Relaxed structures: HfO2

Films of HfO2 with (100) faces were cut to different thicknesses. Each has the bulk's composition, and bare surfaces. The in-plane lattice was held at the bulk's, and all atoms relaxed.

The (100) surface of HfO2 (Pca21), 10.5 Å film, relaxed in PBEsol:
24
Lattice="5.0174 0 0 0 5.0416 0 0 0 23.287" pbc="T T F"
O 2.543 0.098 6.576
O 4.982 2.882 6.576
Hf 3.763 1.49 7.315
Hf 1.254 4.011 7.631
O 0.102 0.505 8.326
O 2.407 2.476 8.326
O 0.087 3.057 9.35
O 2.423 4.967 9.349
Hf 1.255 1.491 9.95
Hf 3.763 4.012 10.527
O 4.909 0.573 11.118
O 2.617 2.409 11.118
O 4.909 3.094 12.169
O 2.617 4.929 12.169
Hf 3.763 1.491 12.76
Hf 1.255 4.011 13.337
O 0.087 0.536 13.938
O 2.423 2.446 13.938
O 0.102 3.026 14.961
O 2.407 4.997 14.961
Hf 1.254 1.49 15.656
Hf 3.763 4.011 15.972
O 4.982 0.362 16.711
O 2.543 2.619 16.711
